Relaxed structures: InAlAsSb

Superlattices of InAlAsSb and InAlPSb were built with (001) interfaces. Each has n planes of As and then n of P, and n was varied. Indices refer to the conventional cell of the ordered crystal (Pmm2). On the tetragonal axes of the simpler crystal in which As and Sb aren't told apart, (001) is of the type {001}. Each stands free: its atoms and lattice relaxed, so the two kinds of layer share one in-plane lattice. The two pure crystals are given unstrained, in the same structure.

In2Al2AsPSb2 (Pmm2), 2 + 2 superlattice, relaxed in PBE (VASP):
{"group": "Pmm2", "cell": {"a": 4.301, "b": 4.362, "c": 24.554}, "sites": [["Al", "1d", 0.5, 0.5, 0.01], ["Al", "1d", 0.5, 0.5, 0.2552], ["Al", "1d", 0.5, 0.5, 0.5008], ["Al", "1d", 0.5, 0.5, 0.7556], ["As", "1b", 0, 0.5, 0.5554], ["As", "1b", 0, 0.5, 0.8102], ["In", "1a", 0, 0, 0.1194], ["In", "1a", 0, 0, 0.3645], ["In", "1a", 0, 0, 0.6193], ["In", "1a", 0, 0, 0.8741], ["P", "1b", 0, 0.5, 0.0599], ["P", "1b", 0, 0.5, 0.3051], ["Sb", "1c", 0.5, 0, 0.1926], ["Sb", "1c", 0.5, 0, 0.438], ["Sb", "1c", 0.5, 0, 0.6927], ["Sb", "1c", 0.5, 0, 0.9473]]}
